Relaxed structures: Nb2O5

In Nb2O5, a fraction x of the Nb atoms was replaced by Ta. Every composition used one cell of 7 atoms with 2 of these sites, and the atoms and the lattice relaxed.

TaNbO5 (Cm), relaxed in AM05 (SIESTA):
{"group": "Cm", "cell": {"a": 8.33, "b": 6.801, "c": 5.48, "beta": 128.99}, "sites": [["Nb", "2a", 0.3308, 0.5, 0.3769], ["O", "2a", 0.0523, 0.5, 0.9977], ["O", "2a", 0.1403, 0, 0.7914], ["O", "2a", 0.466, 0.5, 0.2111], ["O", "4b", 0.3014, 0.2506, 0.5011], ["Ta", "2a", 0.2715, 0, 0.6207]]}

Ta2O5 (C2/m), relaxed in AM05 (SIESTA) (doubtful: it relaxed to a cell whose proportions differ from the given one's by over 8%):
{"group": "C2/m", "cell": {"a": 8.299, "b": 6.817, "c": 5.407, "beta": 128.92}, "sites": [["O", "2a", 0, 0, 0], ["O", "4f", 0.25, 0.25, 0.5], ["O", "4i", 0.0877, 0.5, 0.7941], ["Ta", "4i", 0.2195, 0.5, 0.6195]]}
